Relaxed structures: AgCu6In5

Hydrostatic pressure was applied to AgCu6In5. The atoms and the lattice relaxed at each pressure.

AgCu6In5 (P3m1), unstable to distortion according to a learned potential, relaxed in PBEsol (VASP):
{"group": "P3m1", "cell": {"a": 3.049, "c": 25.715}, "sites": [["Ag", "1b", "1/3", "2/3", 0.8703], ["Cu", "1b", "1/3", "2/3", 0.0134], ["Cu", "1b", "1/3", "2/3", 0.4053], ["Cu", "1b", "1/3", "2/3", 0.6991], ["Cu", "1c", "2/3", "1/3", 0.4717], ["Cu", "1c", "2/3", "1/3", 0.6324], ["Cu", "1c", "2/3", "1/3", 0.9474], ["In", "1b", "1/3", "2/3", 0.21], ["In", "1b", "1/3", "2/3", 0.5521], ["In", "1c", "2/3", "1/3", 0.0955], ["In", "1c", "2/3", "1/3", 0.3235], ["In", "1c", "2/3", "1/3", 0.7792]]}

AgCu6In5 (P3m1), at 2 GPa, relaxed in r2SCAN (VASP):
{"group": "P3m1", "cell": {"a": 3.053, "c": 25.677}, "sites": [["Ag", "1b", "1/3", "2/3", 0.8708], ["Cu", "1b", "1/3", "2/3", 0.0138], ["Cu", "1b", "1/3", "2/3", 0.4054], ["Cu", "1b", "1/3", "2/3", 0.6984], ["Cu", "1c", "2/3", "1/3", 0.4713], ["Cu", "1c", "2/3", "1/3", 0.6319], ["Cu", "1c", "2/3", "1/3", 0.9483], ["In", "1b", "1/3", "2/3", 0.2102], ["In", "1b", "1/3", "2/3", 0.5517], ["In", "1c", "2/3", "1/3", 0.0958], ["In", "1c", "2/3", "1/3", 0.3236], ["In", "1c", "2/3", "1/3", 0.7787]]}

AgCu6In5 (P3m1), at 2 GPa, relaxed in PBEsol (VASP):
{"group": "P3m1", "cell": {"a": 3.012, "c": 25.699}, "sites": [["Ag", "1b", "1/3", "2/3", 0.8706], ["Cu", "1b", "1/3", "2/3", 0.0147], ["Cu", "1b", "1/3", "2/3", 0.4042], ["Cu", "1b", "1/3", "2/3", 0.6992], ["Cu", "1c", "2/3", "1/3", 0.4711], ["Cu", "1c", "2/3", "1/3", 0.632], ["Cu", "1c", "2/3", "1/3", 0.948], ["In", "1b", "1/3", "2/3", 0.21], ["In", "1b", "1/3", "2/3", 0.5516], ["In", "1c", "2/3", "1/3", 0.0969], ["In", "1c", "2/3", "1/3", 0.3223], ["In", "1c", "2/3", "1/3", 0.7795]]}

AgCu6In5 (P3m1), at 4 GPa, relaxed in r2SCAN (VASP):
{"group": "P3m1", "cell": {"a": 3.018, "c": 25.663}, "sites": [["Ag", "1b", "1/3", "2/3", 0.8711], ["Cu", "1b", "1/3", "2/3", 0.0149], ["Cu", "1b", "1/3", "2/3", 0.4042], ["Cu", "1b", "1/3", "2/3", 0.6986], ["Cu", "1c", "2/3", "1/3", 0.4708], ["Cu", "1c", "2/3", "1/3", 0.6317], ["Cu", "1c", "2/3", "1/3", 0.9487], ["In", "1b", "1/3", "2/3", 0.2102], ["In", "1b", "1/3", "2/3", 0.5513], ["In", "1c", "2/3", "1/3", 0.097], ["In", "1c", "2/3", "1/3", 0.3224], ["In", "1c", "2/3", "1/3", 0.7791]]}

AgCu6In5 (P3m1), at 4 GPa, relaxed in PBEsol (VASP):
{"group": "P3m1", "cell": {"a": 2.985, "c": 25.616}, "sites": [["Ag", "1b", "1/3", "2/3", 0.8709], ["Cu", "1b", "1/3", "2/3", 0.0156], ["Cu", "1b", "1/3", "2/3", 0.4033], ["Cu", "1b", "1/3", "2/3", 0.6993], ["Cu", "1c", "2/3", "1/3", 0.4706], ["Cu", "1c", "2/3", "1/3", 0.6317], ["Cu", "1c", "2/3", "1/3", 0.9485], ["In", "1b", "1/3", "2/3", 0.2098], ["In", "1b", "1/3", "2/3", 0.5512], ["In", "1c", "2/3", "1/3", 0.0979], ["In", "1c", "2/3", "1/3", 0.3213], ["In", "1c", "2/3", "1/3", 0.7798]]}

AgCu6In5 (P3m1), at 8 GPa, relaxed in r2SCAN (VASP):
{"group": "P3m1", "cell": {"a": 2.969, "c": 25.523}, "sites": [["Ag", "1b", "1/3", "2/3", 0.8714], ["Cu", "1b", "1/3", "2/3", 0.0162], ["Cu", "1b", "1/3", "2/3", 0.4029], ["Cu", "1b", "1/3", "2/3", 0.6989], ["Cu", "1c", "2/3", "1/3", 0.47], ["Cu", "1c", "2/3", "1/3", 0.6314], ["Cu", "1c", "2/3", "1/3", 0.9493], ["In", "1b", "1/3", "2/3", 0.2101], ["In", "1b", "1/3", "2/3", 0.5507], ["In", "1c", "2/3", "1/3", 0.0986], ["In", "1c", "2/3", "1/3", 0.3209], ["In", "1c", "2/3", "1/3", 0.7796]]}

AgCu6In5 (P3m1), at 8 GPa, relaxed in PBEsol (VASP):
{"group": "P3m1", "cell": {"a": 2.941, "c": 25.437}, "sites": [["Ag", "1b", "1/3", "2/3", 0.8715], ["Cu", "1b", "1/3", "2/3", 0.017], ["Cu", "1b", "1/3", "2/3", 0.4019], ["Cu", "1b", "1/3", "2/3", 0.6995], ["Cu", "1c", "2/3", "1/3", 0.4697], ["Cu", "1c", "2/3", "1/3", 0.6313], ["Cu", "1c", "2/3", "1/3", 0.9494], ["In", "1b", "1/3", "2/3", 0.2098], ["In", "1b", "1/3", "2/3", 0.5505], ["In", "1c", "2/3", "1/3", 0.0994], ["In", "1c", "2/3", "1/3", 0.3198], ["In", "1c", "2/3", "1/3", 0.7803]]}
